Relaxed structures: VCr3

One point defect at a time was put into VCr3: V vacancy; Cr vacancy (next to 4 Cr and 4 V); C interstitial. The perfect cell has 32 atoms. Its lattice was held, and the atoms relaxed.

A neutral V vacancy in VCr3 (Cmcm), 32-atom cell, relaxed in r2SCAN:
{"group": "Fmm2", "cell": {"a": 8.1, "b": 11.442, "c": 16.179}, "sites": [["Cr", "4a", 0, 0, 0.1876], ["Cr", "4a", 0, 0, 0.6874], ["Cr", "8b", 0.25, 0.25, 0.3137], ["Cr", "8c", 0, 0.1208, 0.5597], ["Cr", "8c", 0, 0.1245, 0.0619], ["Cr", "8c", 0, 0.125, 0.3143], ["Cr", "8c", 0, 0.1267, 0.8133], ["Cr", "8c", 0, 0.2483, 0.4374], ["Cr", "8d", 0.2484, 0, 0.5618], ["Cr", "16e", 0.244, 0.1247, 0.4378], ["Cr", "16e", 0.2499, 0.1237, 0.6876], ["V", "4a", 0, 0, 0.9377], ["V", "8b", 0.25, 0.25, 0.0613], ["V", "8c", 0, 0.2499, 0.6874], ["V", "8d", 0.2484, 0, 0.3132]]}

A neutral V vacancy in VCr3 (Cmcm), 32-atom cell, relaxed in PBEsol:
{"group": "Fmm2", "cell": {"a": 8.058, "b": 11.378, "c": 16.079}, "sites": [["Cr", "4a", 0, 0, 0.1877], ["Cr", "4a", 0, 0, 0.6872], ["Cr", "8b", 0.25, 0.25, 0.3138], ["Cr", "8c", 0, 0.1213, 0.5597], ["Cr", "8c", 0, 0.1245, 0.0621], ["Cr", "8c", 0, 0.1251, 0.3142], ["Cr", "8c", 0, 0.1262, 0.8131], ["Cr", "8c", 0, 0.2493, 0.4373], ["Cr", "8d", 0.2484, 0, 0.5619], ["Cr", "16e", 0.2447, 0.1245, 0.4378], ["Cr", "16e", 0.2499, 0.1238, 0.6876], ["V", "4a", 0, 0, 0.9378], ["V", "8b", 0.25, 0.25, 0.0612], ["V", "8c", 0, 0.2498, 0.6876], ["V", "8d", 0.2483, 0, 0.3132]]}

A neutral V vacancy in VCr3 (Cmcm), 32-atom cell, relaxed in r2SCAN+rVV10:
{"group": "Fmm2", "cell": {"a": 8.083, "b": 11.414, "c": 16.14}, "sites": [["Cr", "4a", 0, 0, 0.1876], ["Cr", "4a", 0, 0, 0.6874], ["Cr", "8b", 0.25, 0.25, 0.3137], ["Cr", "8c", 0, 0.1207, 0.5596], ["Cr", "8c", 0, 0.1246, 0.0619], ["Cr", "8c", 0, 0.1248, 0.3144], ["Cr", "8c", 0, 0.1267, 0.8133], ["Cr", "8c", 0, 0.2482, 0.4374], ["Cr", "8d", 0.2484, 0, 0.5618], ["Cr", "16e", 0.244, 0.1246, 0.4378], ["Cr", "16e", 0.2499, 0.1237, 0.6876], ["V", "4a", 0, 0, 0.9377], ["V", "8b", 0.25, 0.25, 0.0612], ["V", "8c", 0, 0.2499, 0.6874], ["V", "8d", 0.2484, 0, 0.3133]]}

A neutral Cr vacancy (next to 4 Cr and 4 V) in VCr3 (Cmcm), 32-atom cell, relaxed in r2SCAN:
31
Lattice="-5.7208 0 -4.0502 5.7208 0 -4.0502 0 -8.0897 -4.0502" pbc="T T T"
Cr -2.872 -7.071 -9.113
V 0.004 -7.1 -9.113
Cr 2.88 -7.12 -9.113
Cr 1.417 -5.06 -9.113
Cr -1.411 -5.048 -9.113
Cr 0.016 -3.043 -9.113
V -0.054 -1.019 -7.163
Cr -4.295 -7.096 -7.1
Cr -1.466 -7.076 -7.089
Cr 1.426 -7.096 -7.076
Cr 4.255 -7.076 -7.087
Cr 0.005 -5.062 -7.08
V -2.861 -5.049 -7.097
V 2.859 -5.049 -7.079
Cr -1.408 -3.039 -7.085
Cr 1.424 -3.013 -7.082
V -0.034 -7.106 -5.063
Cr -1.41 -5.064 -5.063
Cr 1.418 -5.049 -5.063
V -2.847 -3.038 -5.063
Cr 0.027 -3.017 -5.063
V 2.931 -2.952 -5.063
Cr -4.248 -1.02 -5.063
Cr -1.432 -1.013 -5.063
Cr 1.462 -1 -5.063
Cr 0.005 -5.062 -3.046
Cr -1.408 -3.039 -3.04
Cr 1.424 -3.013 -3.043
Cr -2.877 -1.007 -3.033
V -0.054 -1.019 -2.963
Cr 2.844 -1.007 -3.042

A neutral Cr vacancy (next to 4 Cr and 4 V) in VCr3 (Cmcm), 32-atom cell, relaxed in PBEsol:
31
Lattice="-5.6888 0 -4.0288 5.6888 0 -4.0288 0 -8.0393 -4.0288" pbc="T T T"
V 0.003 -7.052 -9.065
Cr 2.864 -7.08 -9.065
Cr -2.853 -7.027 -9.065
Cr -1.405 -5.014 -9.065
Cr 1.412 -5.031 -9.065
Cr 0.014 -3.025 -9.065
Cr -4.27 -7.051 -7.061
Cr -1.452 -7.031 -7.052
V -2.845 -5.02 -7.059
V -0.054 -1.015 -7.125
Cr 1.418 -7.051 -7.04
Cr 4.237 -7.031 -7.049
Cr 0.005 -5.029 -7.043
V 2.844 -5.02 -7.042
Cr -1.403 -3.02 -7.046
Cr 1.418 -2.996 -7.046
V -0.031 -7.059 -5.036
Cr -1.405 -5.035 -5.036
Cr 1.413 -5.017 -5.036
V -2.832 -3.018 -5.036
Cr 0.024 -3.002 -5.036
V 2.912 -2.929 -5.036
Cr -4.223 -1.013 -5.036
Cr -1.423 -1.006 -5.036
Cr 1.443 -0.995 -5.036
Cr 0.005 -5.029 -3.029
Cr -1.403 -3.02 -3.026
Cr 1.418 -2.996 -3.026
Cr -2.86 -0.998 -3.018
Cr 2.829 -0.998 -3.025
V -0.054 -1.015 -2.947

A neutral Cr vacancy (next to 4 Cr and 4 V) in VCr3 (Cmcm), 32-atom cell, relaxed in r2SCAN+rVV10:
31
Lattice="-5.7071 0 -4.0413 5.7071 0 -4.0413 0 -8.0699 -4.0413" pbc="T T T"
Cr -2.864 -7.054 -9.093
V 0.004 -7.083 -9.093
Cr 2.874 -7.104 -9.093
Cr -1.408 -5.036 -9.093
Cr 1.414 -5.048 -9.093
Cr 0.014 -3.034 -9.093
Cr -4.284 -7.079 -7.084
Cr -1.461 -7.059 -7.073
Cr 1.423 -7.079 -7.06
Cr 4.246 -7.059 -7.072
V -2.855 -5.038 -7.081
Cr 0.005 -5.049 -7.064
V 2.852 -5.038 -7.064
Cr -1.405 -3.031 -7.07
Cr 1.421 -3.006 -7.067
V -0.055 -1.017 -7.149
V -0.035 -7.089 -5.052
Cr -1.407 -5.052 -5.052
Cr 1.415 -5.036 -5.052
V -2.84 -3.03 -5.052
Cr 0.027 -3.009 -5.052
V 2.925 -2.943 -5.052
Cr -4.238 -1.018 -5.052
Cr -1.429 -1.01 -5.052
Cr 1.458 -0.998 -5.052
Cr 0.005 -5.049 -3.039
Cr -1.405 -3.031 -3.033
Cr 1.421 -3.006 -3.037
Cr -2.87 -1.004 -3.025
V -0.055 -1.017 -2.955
Cr 2.838 -1.004 -3.037

A neutral C interstitial in VCr3 (Cmcm), 32-atom cell, relaxed in r2SCAN:
{"group": "Fmm2", "cell": {"a": 8.1, "b": 11.442, "c": 16.179}, "sites": [["C", "4a", 0, 0, 0.8129], ["Cr", "4a", 0, 0, 0.1903], ["Cr", "4a", 0, 0, 0.6896], ["Cr", "8b", 0.25, 0.25, 0.3154], ["Cr", "8c", 0, 0.1218, 0.3149], ["Cr", "8c", 0, 0.1234, 0.0652], ["Cr", "8c", 0, 0.1235, 0.5654], ["Cr", "8c", 0, 0.1548, 0.8166], ["Cr", "8c", 0, 0.2462, 0.4435], ["Cr", "8d", 0.2496, 0, 0.0653], ["Cr", "16e", 0.2492, 0.1244, 0.6897], ["Cr", "16e", 0.2499, 0.1266, 0.441], ["V", "4a", 0, 0, 0.4405], ["V", "4a", 0, 0, 0.9401], ["V", "8b", 0.25, 0.25, 0.0654], ["V", "8c", 0, 0.2462, 0.1873], ["V", "8d", 0.2489, 0, 0.8152]]}

A neutral C interstitial in VCr3 (Cmcm), 32-atom cell, relaxed in PBEsol:
{"group": "Fmm2", "cell": {"a": 8.058, "b": 11.378, "c": 16.079}, "sites": [["C", "4a", 0, 0, 0.8128], ["Cr", "4a", 0, 0, 0.1902], ["Cr", "4a", 0, 0, 0.6897], ["Cr", "8b", 0.25, 0.25, 0.3155], ["Cr", "8c", 0, 0.1214, 0.3149], ["Cr", "8c", 0, 0.1237, 0.0653], ["Cr", "8c", 0, 0.1238, 0.5653], ["Cr", "8c", 0, 0.1555, 0.8167], ["Cr", "8c", 0, 0.2461, 0.4435], ["Cr", "8d", 0.2497, 0, 0.0655], ["Cr", "16e", 0.2492, 0.1247, 0.6896], ["Cr", "16e", 0.2499, 0.1264, 0.4411], ["V", "4a", 0, 0, 0.4406], ["V", "4a", 0, 0, 0.94], ["V", "8b", 0.25, 0.25, 0.0653], ["V", "8c", 0, 0.2461, 0.1874], ["V", "8d", 0.2484, 0, 0.815]]}

A neutral C interstitial in VCr3 (Cmcm), 32-atom cell, relaxed in r2SCAN+rVV10:
{"group": "Fmm2", "cell": {"a": 8.083, "b": 11.414, "c": 16.14}, "sites": [["C", "4a", 0, 0, 0.8129], ["Cr", "4a", 0, 0, 0.1903], ["Cr", "4a", 0, 0, 0.6896], ["Cr", "8b", 0.25, 0.25, 0.3153], ["Cr", "8c", 0, 0.1218, 0.3149], ["Cr", "8c", 0, 0.1235, 0.0652], ["Cr", "8c", 0, 0.1235, 0.5654], ["Cr", "8c", 0, 0.1549, 0.8166], ["Cr", "8c", 0, 0.2462, 0.4435], ["Cr", "8d", 0.2497, 0, 0.0653], ["Cr", "16e", 0.2492, 0.1244, 0.6897], ["Cr", "16e", 0.25, 0.1265, 0.441], ["V", "4a", 0, 0, 0.4406], ["V", "4a", 0, 0, 0.9402], ["V", "8b", 0.25, 0.25, 0.0654], ["V", "8c", 0, 0.2462, 0.1873], ["V", "8d", 0.249, 0, 0.8152]]}
